Relaxed structures: HfSnO4

In HfSnO4, every Sn atom was replaced by V or Zr. Each began in the structure of HfSnO4, and the atoms and the lattice relaxed within its symmetry.

HfVO4 (R-3m), held on the lattice of HfSnO4, spin-polarized, relaxed in PBEsol (VASP):
{"group": "R-3m", "cell": {"a": 3.518, "c": 18.107}, "sites": [["Hf", "3a", 0, 0, 0], ["O", "6c", 0, 0, 0.1297], ["O", "6c", 0, 0, 0.3784], ["V", "3b", 0, 0, 0.5]]}
